Relaxed structures: HfZrGe2O8

Biaxial strain was applied to HfZrGe2O8 in the (001) plane. Positive strain is tensile. The atoms and the rest of the lattice relaxed, so that the only stress is the imposed one.

HfZrGe2O8 (P422), -2.4% biaxial strain in the (001) plane, relaxed in PBEsol (VASP):
{"group": "P422", "cell": {"a": 4.975, "c": 4.763}, "sites": [["Ge", "2e", 0, 0.5, 0], ["Hf", "1d", 0.5, 0.5, 0.5], ["O", "8p", 0.1893, 0.3134, 0.7478], ["Zr", "1b", 0, 0, 0.5]]}

HfZrGe2O8 (P422), -1.2% biaxial strain in the (001) plane, relaxed in PBEsol (VASP):
{"group": "P422", "cell": {"a": 5.037, "c": 4.727}, "sites": [["Ge", "2e", 0, 0.5, 0], ["Hf", "1d", 0.5, 0.5, 0.5], ["O", "8p", 0.1881, 0.3146, 0.7467], ["Zr", "1b", 0, 0, 0.5]]}

HfZrGe2O8 (P422), +1.2% biaxial strain in the (001) plane, relaxed in PBEsol (VASP):
{"group": "P422", "cell": {"a": 5.159, "c": 4.658}, "sites": [["Ge", "2e", 0, 0.5, 0], ["Hf", "1d", 0.5, 0.5, 0.5], ["O", "8p", 0.1858, 0.3171, 0.7447], ["Zr", "1b", 0, 0, 0.5]]}

HfZrGe2O8 (P422), +2.4% biaxial strain in the (001) plane, relaxed in PBEsol (VASP):
{"group": "P422", "cell": {"a": 5.22, "c": 4.624}, "sites": [["Ge", "2e", 0, 0.5, 0], ["Hf", "1d", 0.5, 0.5, 0.5], ["O", "8p", 0.1847, 0.3183, 0.7437], ["Zr", "1b", 0, 0, 0.5]]}

HfZrGe2O8 (P422), +2.4% biaxial strain in the (001) plane, other dimensions held, relaxed in PBEsol (VASP):
{"group": "P422", "cell": {"a": 5.22, "c": 4.692}, "sites": [["Ge", "2e", 0, 0.5, 0], ["Hf", "1d", 0.5, 0.5, 0.5], ["O", "8p", 0.1846, 0.3184, 0.7442], ["Zr", "1b", 0, 0, 0.5]]}
